Relaxed structures: Au2Ga5

The outermost plane of Au on both faces of a (001) film of Au2Ga5 was replaced by Cu, Ag or Hg. The film has 28 atoms in its cell. They relaxed, at the in-plane lattice that an earlier step gave it.

A (001) film of Au2Ga5, about 10 Å thick (on the ordered crystal's own axes), relaxed in PBEsol:
28
Lattice="6.8857 0 0 -3.4429 7.388 0 0 0 22.1629" pbc="T T F"
Ga -0.729 6.906 7.049
Ga -0.059 1.342 7.229
Ga 4.037 5.528 7.253
Au 1.77 6.616 7.318
Ga 0.631 4.319 7.6
Au 5.153 3.418 8.234
Ga 2.562 2.848 8.296
Ga 4.341 0.989 9.075
Au 1.725 0.425 9.374
Ga 2.865 6.624 9.815
Ga 0.032 2.322 9.872
Ga -0.882 5.46 9.969
Au 1.519 4.514 10.397
Ga 4.006 3.867 10.673
Ga 2.88 1.592 11.49
Au 5.366 0.944 11.766
Ga -2.561 7.386 12.194
Ga -0.032 3.136 12.291
Ga 0.578 6.222 12.347
Au -1.725 5.033 12.789
Ga 2.545 4.469 13.087
Au 1.733 2.041 13.929
Ga 4.324 2.611 13.867
Ga 6.255 1.139 14.562
Au 1.672 6.231 14.845
Ga 0.059 4.117 14.934
Ga -0.594 7.319 14.91
Ga -2.714 5.94 15.114

A (001) film of Au2Ga5, about 10 Å thick (on the ordered crystal's own axes), relaxed in r2SCAN:
28
Lattice="6.8857 0 0 -3.4429 7.388 0 0 0 22.1629" pbc="T T F"
Ga -0.717 6.833 7.013
Ga 4.029 5.517 7.097
Ga -0.095 1.399 7.217
Au 1.789 6.627 7.244
Ga 0.632 4.325 7.587
Au 5.13 3.457 8.218
Ga 2.555 2.878 8.293
Ga 4.331 1.006 8.994
Au 1.729 0.45 9.309
Ga 2.857 6.673 9.776
Ga 0.004 2.327 9.873
Ga -1 5.457 9.992
Au 1.438 4.593 10.347
Ga 3.894 3.916 10.706
Ga 2.992 1.542 11.457
Au 5.448 0.866 11.816
Ga 1 0.001 12.171
Ga -0.004 3.131 12.289
Ga 0.586 6.174 12.387
Au -1.729 5.009 12.854
Ga 2.555 4.453 13.169
Au 1.756 2.001 13.945
Ga 4.331 2.58 13.87
Ga 6.253 1.133 14.576
Ga 0.095 4.06 14.946
Au 1.654 6.219 14.919
Ga -0.586 7.329 15.066
Ga -2.726 6.013 15.15

A (001) film of Au2Ga5, about 10 Å thick (on the ordered crystal's own axes), with Cu for the outermost Au, relaxed in PBEsol:
28
Lattice="6.8857 0 0 -3.4429 7.388 0 0 0 21.0617" pbc="T T F"
Ga -0.655 6.628 6.624
Ga -0.209 1.195 6.732
Ga 3.923 5.559 6.831
Cu 1.74 6.531 6.985
Ga 0.691 4.29 7.118
Au 5.17 3.412 7.683
Ga 2.598 2.829 7.785
Ga 4.317 0.927 8.454
Au 1.699 0.391 8.794
Ga 0.05 2.323 9.301
Ga 2.817 6.605 9.273
Ga -0.812 5.45 9.458
Au 1.591 4.437 9.944
Ga 4.096 3.836 10.162
Ga 2.79 1.622 10.9
Au 5.295 1.022 11.117
Ga 0.812 0.008 11.603
Ga -0.05 3.136 11.76
Ga 0.626 6.241 11.789
Au -1.699 5.067 12.268
Ga 2.568 4.531 12.607
Ga 4.288 2.629 13.276
Au 1.716 2.046 13.379
Ga 6.195 1.168 13.943
Cu 1.703 6.315 14.077
Ga -0.481 7.287 14.231
Ga 0.209 4.264 14.33
Ga -2.788 6.218 14.438

A (001) film of Au2Ga5, about 10 Å thick (on the ordered crystal's own axes), with Cu for the outermost Au, relaxed in r2SCAN:
28
Lattice="6.8857 0 0 -3.4429 7.388 0 0 0 21.0617" pbc="T T F"
Ga -0.652 6.611 6.604
Ga -0.219 1.269 6.704
Ga 3.929 5.596 6.702
Cu 1.75 6.557 6.906
Ga 0.665 4.311 7.106
Au 5.133 3.449 7.688
Ga 2.577 2.87 7.767
Ga 4.314 0.958 8.375
Au 1.715 0.442 8.759
Ga 2.826 6.667 9.199
Ga 0.024 2.336 9.308
Ga -0.991 5.448 9.48
Au 1.449 4.58 9.859
Ga 3.9 3.913 10.189
Ga 2.986 1.545 10.872
Au 5.437 0.878 11.202
Ga 0.991 0.01 11.581
Ga -0.024 3.122 11.753
Ga 0.617 6.179 11.863
Au -1.715 5.016 12.303
Ga 2.571 4.5 12.687
Ga 4.309 2.588 13.295
Au 1.753 2.009 13.373
Ga 6.221 1.147 13.956
Cu 1.692 6.289 14.155
Ga 0.219 4.189 14.358
Ga -0.486 7.25 14.359
Ga -2.79 6.235 14.458

A (001) film of Au2Ga5, about 10 Å thick (on the ordered crystal's own axes), with Ag for the outermost Au, relaxed in PBEsol:
28
Lattice="6.8857 0 0 -3.4429 7.388 0 0 0 21.0617" pbc="T T F"
Ga 2.69 0.059 6.43
Ga 0.105 1.418 6.629
Ag 1.787 6.762 6.626
Ga 4.2 5.735 6.975
Ga 0.587 4.497 7.078
Ga 2.546 2.801 7.465
Au 5.149 3.401 7.667
Ga 4.261 0.994 8.589
Au 1.658 0.301 8.977
Ga 2.701 6.609 9.211
Ga 0.081 2.31 9.282
Ga -0.766 5.428 9.449
Au 1.588 4.397 9.854
Ga 4.102 3.79 10.088
Ga 2.783 1.668 10.974
Au 5.298 1.062 11.208
Ga 0.766 0.031 11.612
Ga -0.081 3.149 11.779
Ga 0.742 6.238 11.851
Au -1.658 5.157 12.085
Ga 2.625 4.465 12.473
Au 1.737 2.057 13.394
Ga 4.339 2.657 13.596
Ga 6.299 0.961 13.983
Ga -0.757 7.111 14.087
Ga -0.105 4.04 14.432
Ag 1.656 6.084 14.436
Ga 4.195 5.399 14.631

A (001) film of Au2Ga5, about 10 Å thick (on the ordered crystal's own axes), with Ag for the outermost Au, relaxed in r2SCAN:
28
Lattice="6.8857 0 0 -3.4429 7.388 0 0 0 21.0617" pbc="T T F"
Ga 2.849 0.133 6.369
Ag 1.924 6.784 6.53
Ga 0.092 1.593 6.568
Ga -2.476 5.835 6.904
Ga 2.65 2.683 7.071
Ga 0.727 4.517 7.209
Au 5.164 3.467 7.672
Ga 4.335 1.1 8.629
Au 1.754 0.417 8.922
Ga 2.795 6.658 9.073
Ga 0.154 2.375 9.284
Ga -0.974 5.445 9.506
Au 1.431 4.639 9.861
Ga 3.872 3.851 9.996
Ga 3.014 1.607 11.066
Au 5.455 0.819 11.201
Ga 0.974 0.013 11.556
Ga -0.154 3.084 11.778
Ga 0.648 6.188 11.988
Au -1.754 5.041 12.14
Ga 2.55 4.358 12.432
Au 1.722 1.991 13.39
Ga 6.159 0.941 13.852
Ga 4.236 2.775 13.991
Ga -0.967 7.011 14.158
Ga -0.092 3.865 14.494
Ag 1.519 6.062 14.532
Ga 4.037 5.325 14.692

A (001) film of Au2Ga5, about 10 Å thick (on the ordered crystal's own axes), with Hg for the outermost Au, relaxed in PBEsol:
28
Lattice="6.8857 0 0 -3.4429 7.388 0 0 0 21.0617" pbc="T T F"
Ga 2.643 0.258 6.38
Hg 1.798 6.726 6.427
Ga 0.099 1.491 6.603
Ga 0.56 4.421 7.006
Ga -2.559 5.747 6.964
Ga 2.598 2.862 7.464
Au 5.163 3.371 7.666
Ga 4.255 0.988 8.666
Au 1.654 0.297 8.953
Ga 0.063 2.282 9.308
Ga 2.704 6.665 9.272
Ga -0.727 5.424 9.435
Au 1.642 4.384 9.719
Ga 4.154 3.762 10.087
Ga 2.732 1.696 10.975
Au 5.244 1.074 11.343
Ga 0.727 0.034 11.627
Ga -0.063 3.176 11.753
Ga 0.739 6.181 11.79
Au -1.654 5.162 12.109
Ga 2.63 4.47 12.396
Au 1.723 2.087 13.396
Ga 4.288 2.596 13.597
Ga 6.326 1.038 14.056
Ga -0.884 7.099 14.098
Ga -0.099 3.967 14.458
Hg 1.645 6.12 14.634
Ga 4.242 5.2 14.682

A (001) film of Au2Ga5, about 10 Å thick (on the ordered crystal's own axes), with Hg for the outermost Au, relaxed in r2SCAN:
28
Lattice="6.8857 0 0 -3.4429 7.388 0 0 0 21.0617" pbc="T T F"
Ga 2.796 0.294 6.366
Hg 1.899 6.711 6.375
Ga 0.087 1.567 6.674
Ga 2.777 2.828 6.915
Ga -2.408 5.859 6.87
Ga 0.702 4.4 7.008
Au 5.221 3.507 7.667
Ga 4.257 1.242 8.74
Au 1.733 0.457 8.903
Ga 2.754 7.004 9.222
Ga 0.291 2.55 9.3
Au 1.575 4.797 9.519
Ga -0.927 5.495 9.534
Ga 3.9 3.855 9.944
Ga 2.986 1.603 11.117
Au 5.311 0.661 11.543
Ga -2.516 7.351 11.528
Ga -0.291 2.908 11.762
Ga 0.689 5.842 11.839
Au -1.733 5.001 12.159
Ga 2.629 4.216 12.322
Au 1.665 1.951 13.395
Ga 6.183 1.058 14.053
Ga 4.108 2.63 14.147
Ga -1.035 6.987 14.192
Ga -0.087 3.891 14.388
Ga 4.09 5.164 14.695
Hg 1.544 6.135 14.686
